Relaxed structures: InGaAlN3

Shear strain was applied to InGaAlN3 between [001] and [010]. The strain is the decrease of the right angle between them, in hundredths of a radian. Indices refer to the conventional cell of the ordered crystal (Cm). On the hexagonal axes of the simpler crystal in which Al and In aren't told apart, [001] is of the type <10-10> and [010] is of the type <11-20>. Only the atoms relaxed in the strained cells.

InGaAlN3 (Cm), relaxed in PBE:
{"group": "Cm", "cell": {"a": 17.136, "b": 3.291, "c": 5.747, "beta": 109.47}, "sites": [["Al", "2a", 0.0003, 0, 0.9985], ["Al", "2a", 0.168, 0.5, 0.0072], ["Ga", "2a", 0.3327, 0.5, 0.4966], ["Ga", "2a", 0.3329, 0, 0.9996], ["In", "2a", 0.1684, 0, 0.5007], ["In", "2a", 0.4984, 0, 0.5064], ["N", "2a", 0.0371, 0, 0.3419], ["N", "2a", 0.0464, 0.5, 0.9077], ["N", "2a", 0.2077, 0, 0.8996], ["N", "2a", 0.2137, 0.5, 0.3532], ["N", "2a", 0.3668, 0, 0.3658], ["N", "2a", 0.3775, 0.5, 0.8727]]}

InGaAlN3 (Cm), +1.12% shear strain between [001] and [010], relaxed in PBE:
12
Lattice="-0.0184 -3.2908 0 5.7471 0.0322 0 2.8652 1.6614 8.0778" pbc="T T T"
In 2.911 -1.64 0.026
N 5.715 0.037 1.979
N 2.854 -1.626 2.152
Ga 6.69 -1.605 2.699
Ga 3.81 0.019 2.703
N 3.665 0.018 4.624
N 6.831 -1.6 4.723
In 4.762 -1.631 5.357
Al 1.937 0.013 5.363
N 7.808 0.05 7.329
N 4.599 -1.62 7.478
Al 8.584 -1.596 8.073

InGaAlN3 (Cm), +2.25% shear strain between [001] and [010], relaxed in PBE:
12
Lattice="-0.037 -3.2908 0 5.7471 0.0647 0 2.8745 1.6775 8.0778" pbc="T T T"
In 2.901 -1.635 0.026
N 5.715 0.074 1.979
N 2.844 -1.606 2.151
Ga 6.681 -1.564 2.699
Ga 3.81 0.038 2.703
N 3.665 0.037 4.624
N 6.821 -1.553 4.723
In 4.753 -1.617 5.356
Al 1.938 0.026 5.363
N 7.808 0.1 7.329
N 4.59 -1.594 7.478
Al 8.575 -1.546 8.073

InGaAlN3 (Cm), +3.38% shear strain between [001] and [010], relaxed in PBE:
12
Lattice="-0.0556 -3.2908 0 5.7471 0.0971 0 2.8838 1.6937 8.0778" pbc="T T T"
In 2.892 -1.629 0.026
N 5.715 0.111 1.979
N 2.835 -1.586 2.151
Ga 6.672 -1.523 2.7
Ga 3.81 0.057 2.703
N 3.665 0.055 4.624
N 6.812 -1.507 4.723
In 4.744 -1.602 5.356
Al 1.938 0.039 5.364
N 7.807 0.151 7.329
N 4.581 -1.569 7.477
Al 8.566 -1.496 8.073
